Relaxed structures: H3F2

Hydrostatic pressure was applied to H3F2. The atoms and the lattice relaxed at each pressure.

H3F2 (P1), relaxed in r2SCAN+D3(BJ) (our DFT code) (doubtful):
10
Lattice="3.9195 -0.5353 -0.0898 0.3513 3.9382 -0.0959 0.886 0.6743 7.0969" pbc="T T T"
F 0.872 1.345 0.197
H 2.681 2.725 1.606
H 3.251 3.159 1.806
F 0.735 1.207 3.384
H 1.593 1.356 3.827
H 3.583 1.243 4.021
F 2.822 1.633 4.501
F 1.223 4.018 6.086
H 1.436 3.191 6.567
H 1.418 1.217 6.853

H3F2 (P1), relaxed in rVV10 (our DFT code):
10
Lattice="3.9381 -0.573 -0.1122 0.3187 3.9646 -0.1232 0.8356 0.6257 7.0548" pbc="T T T"
F 0.909 1.375 0.209
H 2.656 2.709 1.543
H 3.222 3.14 1.775
F 0.668 1.143 3.331
H 1.551 1.315 3.763
H 3.55 1.186 3.931
F 2.783 1.611 4.413
F 1.136 4.006 6.063
H 1.379 3.165 6.547
H 1.381 1.177 6.833

H3F2 (P1), relaxed in vdW-DF-cx (VASP) (doubtful: it relaxed to a cell whose proportions differ from the given one's by over 8%):
10
Lattice="3.8462 -0.4798 -0.0863 0.3896 3.8562 -0.0815 0.902 0.7063 7.6303" pbc="T T T"
F 0.905 1.28 0.134
H 2.641 2.727 1.768
H 3.217 3.18 1.937
F 0.779 1.171 3.735
H 1.676 1.41 4.167
H 3.619 1.297 4.287
F 2.83 1.753 4.758
F 1.169 3.974 6.66
H 1.439 3.102 7.129
H 1.373 1.166 7.332

H3F2 (P1), relaxed in HSE06+D3(BJ) (our DFT code):
10
Lattice="4.006 -0.603 -0.0617 0.305 4.0396 -0.0594 0.9727 0.7569 7.8187" pbc="T T T"
F 1.007 1.433 0.125
H 2.769 2.739 1.799
H 3.316 3.168 2.07
F 0.682 1.151 3.86
H 1.549 1.347 4.239
H 3.585 1.238 4.433
F 2.829 1.686 4.837
F 1.28 4.256 6.909
H 1.55 3.418 7.311
H 1.594 1.388 7.565

H3F2 (P1), at 3 GPa, relaxed in r2SCAN+D3(BJ) (our DFT code) (doubtful):
10
Lattice="3.4948 -0.4218 0.0268 0.3687 3.5034 0.0352 1.023 0.8088 6.6675" pbc="T T T"
F 0.968 1.157 0.321
H 2.518 2.442 1.624
H 3.047 2.876 1.905
F 0.789 1.016 3.149
H 1.599 1.331 3.619
H 3.374 1.334 3.855
F 2.661 1.853 4.311
F 4.621 3.412 5.886
H 1.473 3.02 6.312
H 1.503 1.247 6.517

H3F2 (P1), at 4.5 GPa, relaxed in r2SCAN+D3(BJ) (our DFT code) (doubtful):
10
Lattice="3.3859 -0.3996 0.0585 0.3658 3.3913 0.0657 1.0616 0.8388 6.6169" pbc="T T T"
F 0.98 1.115 0.345
H 2.473 2.359 1.655
H 3.003 2.788 1.937
F 0.802 0.971 3.124
H 1.596 1.313 3.602
H 3.317 1.35 3.858
F 2.614 1.891 4.306
F 4.492 3.386 5.903
H 1.478 2.979 6.289
H 1.53 1.257 6.483

H3F2 (P1), at 4.5 GPa, relaxed in rVV10 (our DFT code):
10
Lattice="3.45 -0.394 0.009 0.3855 3.4527 0.0168 0.9805 0.7753 6.5286" pbc="T T T"
F 1.024 1.155 0.329
H 2.494 2.412 1.556
H 3.023 2.843 1.852
F 0.746 0.933 3.054
H 1.567 1.292 3.515
H 3.319 1.315 3.736
F 2.603 1.868 4.192
F 4.514 3.389 5.743
H 1.444 2.96 6.187
H 1.471 1.21 6.395

H3F2 (P1), at 4.5 GPa, relaxed in HSE06+D3(BJ) (our DFT code):
10
Lattice="3.4993 -0.4119 -0.0037 0.3786 3.5011 -0.0015 0.9633 0.7507 6.5594" pbc="T T T"
F 0.993 1.171 0.309
H 2.503 2.452 1.547
H 3.041 2.869 1.835
F 0.748 0.964 3.075
H 1.56 1.287 3.52
H 3.338 1.295 3.744
F 2.629 1.813 4.19
F 4.584 3.368 5.748
H 1.432 2.974 6.198
H 1.46 1.203 6.423

H3F2 (P1), at 6 GPa, relaxed in r2SCAN+D3(BJ) (our DFT code) (doubtful):
10
Lattice="3.3131 -0.3861 0.0802 0.3619 3.3103 0.0823 1.0877 0.85 6.5646" pbc="T T T"
F 0.978 1.083 0.363
H 2.438 2.304 1.669
H 2.98 2.715 1.952
F 0.815 0.945 3.094
H 1.6 1.301 3.578
H 3.283 1.351 3.85
F 2.585 1.904 4.294
F 4.404 3.35 5.89
H 1.476 2.934 6.252
H 1.541 1.249 6.443

H3F2 (P1), at 6 GPa, relaxed in rVV10 (our DFT code):
10
Lattice="3.3643 -0.388 0.0452 0.372 3.3663 0.0514 1.0317 0.8137 6.5125" pbc="T T T"
F 1.013 1.114 0.356
H 2.453 2.347 1.602
H 2.984 2.772 1.898
F 0.773 0.92 3.047
H 1.581 1.291 3.522
H 3.29 1.332 3.769
F 2.581 1.898 4.22
F 4.423 3.364 5.791
H 1.454 2.934 6.195
H 1.503 1.224 6.393

H3F2 (P1), at 6 GPa, relaxed in vdW-DF-cx (VASP):
10
Lattice="3.3856 -0.3967 0.0204 0.3684 3.3905 0.0291 0.9835 0.7799 6.5121" pbc="T T T"
F 0.938 1.119 0.316
H 2.422 2.378 1.576
H 2.957 2.818 1.856
F 0.767 0.984 3.069
H 1.625 1.369 3.576
H 3.33 1.257 3.686
F 2.579 1.844 4.184
F 4.434 3.32 5.76
H 1.454 2.851 6.236
H 1.354 1.148 6.318

H3F2 (P1), at 6 GPa, relaxed in LDA (SIESTA):
10
Lattice="3.2299 -0.4051 0.0731 0.3258 3.2428 0.0809 1.0464 0.83 6.2645" pbc="T T T"
F 0.91 1.057 0.35
H 2.311 2.248 1.551
H 2.86 2.701 1.901
F 0.785 0.959 2.95
H 1.657 1.425 3.502
H 3.27 1.201 3.573
F 2.516 1.883 4.091
F 4.225 3.244 5.626
H 1.307 1.14 6.06
H 1.494 2.758 6.068
